Computed properties of Cs2Rh2NiS4 (Cmme)

This crystal was modelled from Cs2Rh2NiS4 (Fmmm) by rearranging the Ni and Rh atoms into a pattern of space group Cmme.

How was it computed?
We optimised the atoms and lattice with plane-wave r2SCAN in VASP, keeping the symmetry. We then ran the hybrid HSE06 (VASP) on the result. For comparison we relaxed it with PBEsol (VASP) and the machine-learned potential PET-OMat-S.

Computing times, on virtual CPUs of a shared Intel Xeon server
Method | k-points | One run
r2SCAN (VASP) | 5×4×4 | not given
PBEsol (VASP) | 5×4×4 | not given
HSE06 (VASP) | 3×2×2 | not given
PET-OMat-S | n/a | under 1 s on 1 CPU
PBEsol+DMFT (w2dynamics) | 6×4×4 | 24 min on 16 CPUs
One run is the wall time to compute the 18-atom cell from scratch, at fixed geometry with those k-points, plus any analysis of its bands, orbitals and charges, which differs between methods. DMFT's k-points and times are for primitive cells, which can have fewer atoms, and one run covers its bands and all the iterations of its loop.

The properties listed below are for a state with no moment on Ni. The formation energy's elemental references include the S8 molecule.

Where are the atoms?
data_Cs2Rh2NiS4
_symmetry_space_group_name_H-M 'Cmme'
_symmetry_Int_Tables_number 67
_cell_length_a 10.031
_cell_length_b 14.86
_cell_length_c 6.126
_cell_angle_alpha 90
_cell_angle_beta 90
_cell_angle_gamma 90
loop_
_atom_site_label
_atom_site_fract_x
_atom_site_fract_y
_atom_site_fract_z
S1 0.3259 0.1491 0.237
Rh1 0 0.25 0.7225
Ni1 0.25 0.25 0
Rh2 0.25 0.25 0.5
Cs1 0 0.0851 0.2534

What is known of its stability?
At 0 K, PET-OMat-S finds almost no stiffness against one strain. In r2SCAN another ordering, of space group Cmcm, lies 7 meV/atom lower.

What does the calculation predict?
Property | Method and value
Band gap (eV) | r2SCAN gives 0.30, HSE06 gives 0.61, PBEsol gives 0.23
Formation energy (eV/atom) | r2SCAN gives −0.864, PBEsol gives −0.756, PET-OMat-S gives −0.709
Volume per atom (Å³) | r2SCAN gives 25.36, PBEsol gives 24.31, PET-OMat-S gives 26.12
Harmonic-mean hole mass (m_e) | r2SCAN gives 1.24

In r2SCAN the gap is indirect; the valence edge is mainly Rh d and S p; the conduction edge is mainly Rh d. Dynamical mean-field theory (PBEsol+DMFT in w2dynamics; U = 8.5 eV and J = 0.93 eV on Ni d; U = 4.5 eV and J = 0.67 eV on Rh d; a static U of 3 eV on S p) describes the paramagnet at 600 K. Such results depend on U and J, and some true Mott insulators stay metals. The paramagnet is a semimetal, or has a gap too narrow to survive at this temperature. It has no large unscreened d moment.